Relaxed structures: Mg3NSb

Biaxial strain was applied to Mg3NSb in the (001) plane. Positive strain is tensile. Indices refer to the conventional cell of the ordered crystal (Pm-3m). The atoms and the rest of the lattice relaxed, so that the only stress is the imposed one.

Mg3NSb (Pm-3m), relaxed in LAK (VASP):
{"group": "Pm-3m", "cell": {"a": 4.348}, "sites": [["Mg", "3c", 0, 0.5, 0.5], ["N", "1b", 0.5, 0.5, 0.5], ["Sb", "1a", 0, 0, 0]]}

Mg3NSb (Pm-3m), relaxed in vdW-DF-cx (SIESTA):
{"group": "Pm-3m", "cell": {"a": 4.39}, "sites": [["Mg", "3c", 0, 0.5, 0.5], ["N", "1b", 0.5, 0.5, 0.5], ["Sb", "1a", 0, 0, 0]]}

Mg3NSb (Pm-3m), -1.6% biaxial strain in the (001) plane, relaxed in r2SCAN (VASP):
{"group": "P4/mmm", "cell": {"a": 4.27, "c": 4.386}, "sites": [["Mg", "1c", 0.5, 0.5, 0], ["Mg", "2e", 0, 0.5, 0.5], ["N", "1d", 0.5, 0.5, 0.5], ["Sb", "1a", 0, 0, 0]]}

Mg3NSb (Pm-3m), -1.6% biaxial strain in the (001) plane, relaxed in PBEsol (Quantum ESPRESSO):
{"group": "P4/mmm", "cell": {"a": 4.27, "c": 4.385}, "sites": [["Mg", "1c", 0.5, 0.5, 0], ["Mg", "2e", 0, 0.5, 0.5], ["N", "1d", 0.5, 0.5, 0.5], ["Sb", "1a", 0, 0, 0]]}

Mg3NSb (Pm-3m), -1.6% biaxial strain in the (001) plane, relaxed in LAK (VASP):
{"group": "P4/mmm", "cell": {"a": 4.279, "c": 4.396}, "sites": [["Mg", "1c", 0.5, 0.5, 0], ["Mg", "2e", 0, 0.5, 0.5], ["N", "1d", 0.5, 0.5, 0.5], ["Sb", "1a", 0, 0, 0]]}

Mg3NSb (Pm-3m), -1.6% biaxial strain in the (001) plane, relaxed in vdW-DF-cx (SIESTA):
{"group": "P4/mmm", "cell": {"a": 4.32, "c": 4.438}, "sites": [["Mg", "1c", 0.5, 0.5, 0], ["Mg", "2e", 0, 0.5, 0.5], ["N", "1d", 0.5, 0.5, 0.5], ["Sb", "1a", 0, 0, 0]]}

Mg3NSb (Pm-3m), -0.8% biaxial strain in the (001) plane, relaxed in r2SCAN (VASP):
{"group": "P4/mmm", "cell": {"a": 4.305, "c": 4.362}, "sites": [["Mg", "1c", 0.5, 0.5, 0], ["Mg", "2e", 0, 0.5, 0.5], ["N", "1d", 0.5, 0.5, 0.5], ["Sb", "1a", 0, 0, 0]]}

Mg3NSb (Pm-3m), -0.8% biaxial strain in the (001) plane, relaxed in PBEsol (Quantum ESPRESSO):
{"group": "P4/mmm", "cell": {"a": 4.305, "c": 4.362}, "sites": [["Mg", "1c", 0.5, 0.5, 0], ["Mg", "2e", 0, 0.5, 0.5], ["N", "1d", 0.5, 0.5, 0.5], ["Sb", "1a", 0, 0, 0]]}

Mg3NSb (Pm-3m), -0.8% biaxial strain in the (001) plane, relaxed in LAK (VASP):
{"group": "P4/mmm", "cell": {"a": 4.314, "c": 4.372}, "sites": [["Mg", "1c", 0.5, 0.5, 0], ["Mg", "2e", 0, 0.5, 0.5], ["N", "1d", 0.5, 0.5, 0.5], ["Sb", "1a", 0, 0, 0]]}

Mg3NSb (Pm-3m), -0.8% biaxial strain in the (001) plane, relaxed in vdW-DF-cx (SIESTA):
{"group": "P4/mmm", "cell": {"a": 4.355, "c": 4.414}, "sites": [["Mg", "1c", 0.5, 0.5, 0], ["Mg", "2e", 0, 0.5, 0.5], ["N", "1d", 0.5, 0.5, 0.5], ["Sb", "1a", 0, 0, 0]]}

Mg3NSb (Pm-3m), +0.8% biaxial strain in the (001) plane, relaxed in r2SCAN (VASP):
{"group": "P4/mmm", "cell": {"a": 4.374, "c": 4.318}, "sites": [["Mg", "1c", 0.5, 0.5, 0], ["Mg", "2e", 0, 0.5, 0.5], ["N", "1d", 0.5, 0.5, 0.5], ["Sb", "1a", 0, 0, 0]]}

Mg3NSb (Pm-3m), +0.8% biaxial strain in the (001) plane, relaxed in PBEsol (Quantum ESPRESSO):
{"group": "P4/mmm", "cell": {"a": 4.374, "c": 4.318}, "sites": [["Mg", "1c", 0.5, 0.5, 0], ["Mg", "2e", 0, 0.5, 0.5], ["N", "1d", 0.5, 0.5, 0.5], ["Sb", "1a", 0, 0, 0]]}

Mg3NSb (Pm-3m), +0.8% biaxial strain in the (001) plane, relaxed in LAK (VASP):
{"group": "P4/mmm", "cell": {"a": 4.383, "c": 4.326}, "sites": [["Mg", "1c", 0.5, 0.5, 0], ["Mg", "2e", 0, 0.5, 0.5], ["N", "1d", 0.5, 0.5, 0.5], ["Sb", "1a", 0, 0, 0]]}

Mg3NSb (Pm-3m), +0.8% biaxial strain in the (001) plane, relaxed in vdW-DF-cx (SIESTA):
{"group": "P4/mmm", "cell": {"a": 4.425, "c": 4.37}, "sites": [["Mg", "1c", 0.5, 0.5, 0], ["Mg", "2e", 0, 0.5, 0.5], ["N", "1d", 0.5, 0.5, 0.5], ["Sb", "1a", 0, 0, 0]]}

Mg3NSb (Pm-3m), +1.6% biaxial strain in the (001) plane, relaxed in r2SCAN (VASP):
{"group": "P4/mmm", "cell": {"a": 4.409, "c": 4.298}, "sites": [["Mg", "1c", 0.5, 0.5, 0], ["Mg", "2e", 0, 0.5, 0.5], ["N", "1d", 0.5, 0.5, 0.5], ["Sb", "1a", 0, 0, 0]]}

Mg3NSb (Pm-3m), +1.6% biaxial strain in the (001) plane, relaxed in PBEsol (Quantum ESPRESSO):
{"group": "P4/mmm", "cell": {"a": 4.409, "c": 4.297}, "sites": [["Mg", "1c", 0.5, 0.5, 0], ["Mg", "2e", 0, 0.5, 0.5], ["N", "1d", 0.5, 0.5, 0.5], ["Sb", "1a", 0, 0, 0]]}

Mg3NSb (Pm-3m), +1.6% biaxial strain in the (001) plane, relaxed in LAK (VASP):
{"group": "P4/mmm", "cell": {"a": 4.418, "c": 4.305}, "sites": [["Mg", "1c", 0.5, 0.5, 0], ["Mg", "2e", 0, 0.5, 0.5], ["N", "1d", 0.5, 0.5, 0.5], ["Sb", "1a", 0, 0, 0]]}

Mg3NSb (Pm-3m), +1.6% biaxial strain in the (001) plane, relaxed in vdW-DF-cx (SIESTA):
{"group": "P4/mmm", "cell": {"a": 4.46, "c": 4.349}, "sites": [["Mg", "1c", 0.5, 0.5, 0], ["Mg", "2e", 0, 0.5, 0.5], ["N", "1d", 0.5, 0.5, 0.5], ["Sb", "1a", 0, 0, 0]]}

Mg3NSb (Pm-3m), +1.6% biaxial strain in the (001) plane, other dimensions held, relaxed in r2SCAN (VASP):
{"group": "P4/mmm", "cell": {"a": 4.409, "c": 4.34}, "sites": [["Mg", "1c", 0.5, 0.5, 0], ["Mg", "2e", 0, 0.5, 0.5], ["N", "1d", 0.5, 0.5, 0.5], ["Sb", "1a", 0, 0, 0]]}

Mg3NSb (Pm-3m), +1.6% biaxial strain in the (001) plane, other dimensions held, relaxed in PBEsol (Quantum ESPRESSO):
{"group": "P4/mmm", "cell": {"a": 4.409, "c": 4.339}, "sites": [["Mg", "1c", 0.5, 0.5, 0], ["Mg", "2e", 0, 0.5, 0.5], ["N", "1d", 0.5, 0.5, 0.5], ["Sb", "1a", 0, 0, 0]]}

Mg3NSb (Pm-3m), +1.6% biaxial strain in the (001) plane, other dimensions held, relaxed in LAK (VASP):
{"group": "P4/mmm", "cell": {"a": 4.418, "c": 4.349}, "sites": [["Mg", "1c", 0.5, 0.5, 0], ["Mg", "2e", 0, 0.5, 0.5], ["N", "1d", 0.5, 0.5, 0.5], ["Sb", "1a", 0, 0, 0]]}

Mg3NSb (Pm-3m), +1.6% biaxial strain in the (001) plane, other dimensions held, relaxed in vdW-DF-cx (SIESTA):
{"group": "P4/mmm", "cell": {"a": 4.46, "c": 4.39}, "sites": [["Mg", "1c", 0.5, 0.5, 0], ["Mg", "2e", 0, 0.5, 0.5], ["N", "1d", 0.5, 0.5, 0.5], ["Sb", "1a", 0, 0, 0]]}
